Relaxed structures: PtNi5

Films of PtNi5 were cut with (110) or (101) faces. Each has the bulk's composition, and bare surfaces. Indices refer to the conventional cell of the ordered crystal (P4/mmm). On the cubic axes of the simpler crystal in which Ni and Pt aren't told apart, (110) is of the type {100} and (101) is of the type {331}. The in-plane lattice was held at the bulk's, and all atoms relaxed.

PtNi5 (P4/mmm), spin-polarized, relaxed in r2SCAN:
{"group": "P4/mmm", "cell": {"a": 2.587, "c": 10.297}, "sites": [["Ni", "1a", 0, 0, 0], ["Ni", "2g", 0, 0, 0.317], ["Ni", "2h", 0.5, 0.5, 0.1587], ["Pt", "1d", 0.5, 0.5, 0.5]]}

PtNi5 (P4/mmm), spin-polarized, relaxed in PBEsol:
{"group": "P4/mmm", "cell": {"a": 2.573, "c": 10.242}, "sites": [["Ni", "1a", 0, 0, 0], ["Ni", "2g", 0, 0, 0.3172], ["Ni", "2h", 0.5, 0.5, 0.1583], ["Pt", "1d", 0.5, 0.5, 0.5]]}

PtNi5 (P4/mmm), spin-polarized, relaxed in r2SCAN+rVV10:
{"group": "P4/mmm", "cell": {"a": 2.578, "c": 10.251}, "sites": [["Ni", "1a", 0, 0, 0], ["Ni", "2g", 0, 0, 0.3169], ["Ni", "2h", 0.5, 0.5, 0.1587], ["Pt", "1d", 0.5, 0.5, 0.5]]}

The (110) surface of PtNi5 (P4/mmm), 10.9 Å film, spin-polarized, relaxed in r2SCAN:
36
Lattice="10.2971 0 0 0 3.6579 0 0 0 22.0988" pbc="T T F"
Pt 5.149 0 6.285
Ni 3.216 1.829 6.561
Ni 7.082 1.829 6.561
Ni 1.575 0 6.673
Ni 8.722 0 6.673
Ni 0 1.829 6.716
Pt 5.149 1.829 8.166
Ni 3.302 0 8.275
Ni 6.995 0 8.275
Ni 0 0 8.429
Ni 1.651 1.829 8.399
Ni 8.646 1.829 8.399
Pt 5.149 0 10.095
Ni 3.318 1.829 10.128
Ni 6.979 1.829 10.128
Ni 1.69 0 10.157
Ni 8.607 0 10.157
Ni 0 1.829 10.197
Ni 0 0 11.902
Ni 1.69 1.829 11.942
Ni 8.607 1.829 11.942
Ni 3.318 0 11.97
Ni 6.979 0 11.97
Pt 5.149 1.829 12.003
Ni 1.651 0 13.7
Ni 8.646 0 13.7
Ni 0 1.829 13.67
Ni 3.302 1.829 13.823
Ni 6.995 1.829 13.823
Pt 5.149 0 13.932
Ni 0 0 15.382
Ni 1.575 1.829 15.426
Ni 8.722 1.829 15.426
Ni 3.216 0 15.538
Ni 7.082 0 15.538
Pt 5.149 1.829 15.814

The (110) surface of PtNi5 (P4/mmm), 10.9 Å film, spin-polarized, relaxed in PBEsol:
36
Lattice="10.2425 0 0 0 3.6393 0 0 0 22.0988" pbc="T T F"
Pt 5.121 0 6.324
Ni 3.216 1.82 6.576
Ni 7.026 1.82 6.576
Ni 1.587 0 6.684
Ni 8.655 0 6.684
Ni 0 1.82 6.707
Pt 5.121 1.82 8.206
Ni 3.291 0 8.286
Ni 6.951 0 8.286
Ni 0 0 8.428
Ni 1.645 1.82 8.39
Ni 8.597 1.82 8.39
Pt 5.121 0 10.106
Ni 3.299 1.82 10.128
Ni 6.944 1.82 10.128
Ni 1.676 0 10.157
Ni 8.566 0 10.157
Ni 0 1.82 10.186
Ni 0 0 11.912
Ni 1.676 1.82 11.942
Ni 8.566 1.82 11.942
Ni 3.299 0 11.971
Ni 6.944 0 11.971
Pt 5.121 1.82 11.993
Ni 1.645 0 13.709
Ni 8.597 0 13.709
Ni 0 1.82 13.671
Ni 3.291 1.82 13.813
Ni 6.951 1.82 13.813
Pt 5.121 0 13.893
Ni 0 0 15.392
Ni 1.587 1.82 15.414
Ni 8.655 1.82 15.414
Ni 3.216 0 15.523
Ni 7.026 0 15.523
Pt 5.121 1.82 15.775

The (101) surface of PtNi5 (P4/mmm), 12.5 Å film, spin-polarized, relaxed in r2SCAN:
30
Lattice="10.617 0 0 0 2.5865 0 0 0 24.6896" pbc="T T F"
Ni 1.139 1.293 6.686
Ni 6.869 0 6.752
Pt 4.733 1.293 7.176
Ni 9.88 0 7.444
Ni 2.562 0 8.086
Ni 8.093 1.293 8.353
Ni 6.118 0 9.03
Ni 0.611 1.293 9.019
Pt 3.98 1.293 9.784
Ni 9.345 0 9.96
Ni 1.897 0 10.635
Ni 7.402 1.293 10.707
Ni 5.524 0 11.511
Ni 0.048 1.293 11.523
Ni 8.726 0 12.345
Pt 3.417 1.293 12.345
Ni 1.311 0 13.178
Ni 6.786 1.293 13.166
Ni 10.049 1.293 13.982
Ni 4.937 0 14.055
Ni 8.106 0 14.73
Pt 2.854 1.293 14.906
Ni 0.716 0 15.659
Ni 6.223 1.293 15.67
Ni 9.358 1.293 16.337
Ni 4.273 0 16.603
Ni 7.571 0 17.246
Pt 2.101 1.293 17.514
Ni 10.583 0 17.938
Ni 5.695 1.293 18.004

The (101) surface of PtNi5 (P4/mmm), 12.5 Å film, spin-polarized, relaxed in PBEsol:
30
Lattice="10.5608 0 0 0 2.5733 0 0 0 24.6896" pbc="T T F"
Ni 1.111 1.287 6.73
Ni 6.804 0 6.792
Pt 4.671 1.287 7.207
Ni 9.806 0 7.486
Ni 2.559 0 8.092
Ni 8.025 1.287 8.369
Ni 0.616 1.287 9.042
Ni 6.08 0 9.074
Pt 3.97 1.287 9.799
Ni 9.3 0 9.958
Ni 1.889 0 10.654
Ni 7.379 1.287 10.729
Ni 5.489 0 11.512
Ni 0.041 1.287 11.533
Ni 8.679 0 12.345
Pt 3.399 1.287 12.345
Ni 1.309 0 13.177
Ni 6.757 1.287 13.157
Ni 4.909 0 14.036
Ni 9.979 1.287 13.96
Ni 8.058 0 14.732
Pt 2.828 1.287 14.89
Ni 0.718 0 15.616
Ni 6.182 1.287 15.647
Ni 9.334 1.287 16.321
Ni 4.239 0 16.597
Ni 7.553 0 17.204
Pt 2.127 1.287 17.483
Ni 10.555 0 17.898
Ni 5.687 1.287 17.96

The (101) surface of PtNi5 (P4/mmm), 12.5 Å film, spin-polarized, relaxed in r2SCAN+rVV10:
30
Lattice="10.5701 0 0 0 2.5781 0 0 0 24.6896" pbc="T T F"
Ni 1.142 1.289 6.694
Ni 6.847 0 6.762
Pt 4.713 1.289 7.189
Ni 9.839 0 7.452
Ni 2.553 0 8.099
Ni 8.06 1.289 8.367
Ni 6.093 0 9.039
Ni 0.611 1.289 9.027
Pt 3.965 1.289 9.791
Ni 9.309 0 9.967
Ni 1.889 0 10.641
Ni 7.371 1.289 10.712
Ni 5.499 0 11.513
Ni 0.049 1.289 11.528
Ni 8.687 0 12.345
Pt 3.402 1.289 12.345
Ni 1.305 0 13.176
Ni 6.755 1.289 13.161
Ni 4.915 0 14.049
Ni 10.003 1.289 13.978
Ni 8.065 0 14.723
Pt 2.839 1.289 14.898
Ni 0.711 0 15.65
Ni 6.192 1.289 15.662
Ni 9.314 1.289 16.323
Ni 4.251 0 16.591
Ni 7.535 0 17.238
Pt 2.091 1.289 17.501
Ni 10.527 0 17.927
Ni 5.661 1.289 17.996
